BiInSTe2 (R3m)

BiInSTe2 was modelled from BiSbSTe2 (R3m; itself made from Bi2Te3 by substitution) by replacing Sb by In.

How was it computed?
We optimised the atoms and lattice with plane-wave r2SCAN+D3(BJ) in our DFT code, keeping the symmetry. For comparison we relaxed it with PBE+D3(BJ) (our DFT code).

Computing times, on virtual CPUs of a shared Intel Xeon (Granite Rapids) server
Method | k-points | One run
r2SCAN+D3(BJ) (our DFT code) | 9×9×9 | 3.6 min on 6 CPUs
r2SCAN+D3(BJ) (VASP) | 9×9×9 | not given
PBE+D3(BJ) (our DFT code) | 9×9×9 | 3.6 min on 4 CPUs
r2SCAN (our DFT code) | 9×9×9 | 3.7 min on 2 CPUs
One run is the wall time to compute the 10-atom cell from scratch, at fixed geometry with those k-points, plus any analysis of its bands, orbitals and charges, which differs between methods.

A machine-learned potential finds that this structure, once disturbed, distorts and gains at least 10 meV per atom. The density of states is a broadened average over interpolated bands, and can be 20% or more from the value at the Fermi level itself. The formation energy's elemental references include the S8 molecule.

Where are the atoms?
data_BiInSTe2
_symmetry_space_group_name_H-M 'R3m'
_symmetry_Int_Tables_number 160
_cell_length_a 4.146
_cell_length_b 4.146
_cell_length_c 59.849
_cell_angle_alpha 90
_cell_angle_beta 90
_cell_angle_gamma 120
loop_
_atom_site_label
_atom_site_fract_x
_atom_site_fract_y
_atom_site_fract_z
S1 0 0 0.1168
S2 0 0 0.496
In1 0 0 0.1911
In2 0 0 0.8013
Te1 0 0 0.4021
Te2 0 0 0.0021
Te3 0 0 0.8833
Te4 0 0 0.6025
Bi1 0 0 0.2997
Bi2 0 0 0.7051

What does the calculation predict?
Method | Formation energy (eV/atom) | Volume per atom (Å³) | Density of states at E_F (states/eV per atom)
r2SCAN+D3(BJ) | −0.389 | 29.69 | 0.17
PBE+D3(BJ) | −0.311 | 28.69 | 0.24

It has no band gap in r2SCAN+D3(BJ), and the states at the Fermi level are mainly Te p.